Crystal record: HfNbW2Si2 (Amm2)

This crystal was built from HfTiW2Si2 (Amm2; itself made from TiSi2 by substitution) by replacing Ti by Nb.

How was it computed?
r2SCAN: meta-GGA DFT (our DFT code), gave the structure
HSE06: hybrid DFT (our DFT code), relaxed for itself
PBEsol: plane-wave DFT (our DFT code), relaxed for itself
MACE-MPA-0: machine-learned potential, relaxed for itself

Computing times, on virtual CPUs of a shared Intel Xeon server
Method | k-points | One run
r2SCAN (our DFT code) | 9×12×9 | 2.6 min on 1 CPU
r2SCAN (GPAW) | 9×12×9 | not given
PBEsol (our DFT code) | 9×12×9 | 2.1 min on 1 CPU
HISS (our DFT code) | 7×10×7 | 1.9 min on 6 CPUs
HSE06 (our DFT code) | 7×10×7 | 1.7 min on 6 CPUs
MACE-MPA-0 | n/a | under 1 s on 1 CPU
PBEsol+DMFT (w2dynamics) | 10×8×8 | not given
One run is the wall time to compute the 6-atom cell from scratch, at fixed geometry with those k-points, plus any analysis of its bands, orbitals and charges, which differs between methods. DMFT's k-points and times are for primitive cells, which can have fewer atoms, and one run covers its bands and all the iterations of its loop.

A machine-learned potential finds that this structure, once disturbed, distorts and gains at least 40 meV per atom. HSE06 tends to make a metal's bands too wide and its moments too large, so a GGA is often nearer to measurement. The density of states is a broadened average over interpolated bands, and can be 20% or more from the value at the Fermi level itself.

Where are the atoms?
The crystal is orthorhombic (Amm2). Its primitive cell in POSCAR format:
HfNbW2Si2
1.0
0 -4.5925 0
3.3721 0 0
0 2.2962 6.2175
Si Nb Hf W
2 1 1 2
Direct
0.7434 0.5 0.4867
0.2539 0 0.5078
0.0968 0.5 0.1937
0.9089 0 0.8179
0.4056 0.5 0.8112
0.5914 0 0.1828

What does the calculation predict?
Formation energy (eV/atom): r2SCAN gives −0.122, HSE06 gives −0.138, PBEsol gives −0.184, MACE-MPA-0 gives −0.157
Volume per atom (Å³): r2SCAN gives 16.05, HSE06 gives 16.00, PBEsol gives 15.81, MACE-MPA-0 gives 15.92
Density of states at E_F (states/eV per atom): r2SCAN gives 0.41, HSE06 gives 0.33, PBEsol gives 0.42

It has no band gap in r2SCAN, and the states at the Fermi level are mainly W d and Nb d. It has none in HISS or HSE06 either. Dynamical mean-field theory (PBEsol+DMFT in w2dynamics; U = 3 eV and J = 0.48 eV on Nb d) describes the paramagnet at 600 K. Such results depend on U and J. The paramagnet is a Fermi liquid. It has a mass enhancement of 1.0 and no large unscreened d moment.

What is known of its stability?
At 0 K, MACE-MPA-0 finds it unstable against strain.